Relaxed structures: Pb2HgH6

In Pb2HgH6, every Hg atom was replaced by Mg, Cu, Zn or Cd. Each began in the structure of Pb2HgH6, and the atoms and the lattice relaxed within its symmetry.

Pb2CdH6 (I4/mmm), unstable to distortion according to a learned potential, relaxed in PBEsol (doubtful):
{"group": "I4/mmm", "cell": {"a": 4.222, "c": 12.228}, "sites": [["Cd", "2b", 0, 0, 0.5], ["H", "4c", 0, 0.5, 0], ["H", "4d", 0, 0.5, 0.25], ["H", "4e", 0, 0, 0.3481], ["Pb", "4e", 0, 0, 0.1699]]}
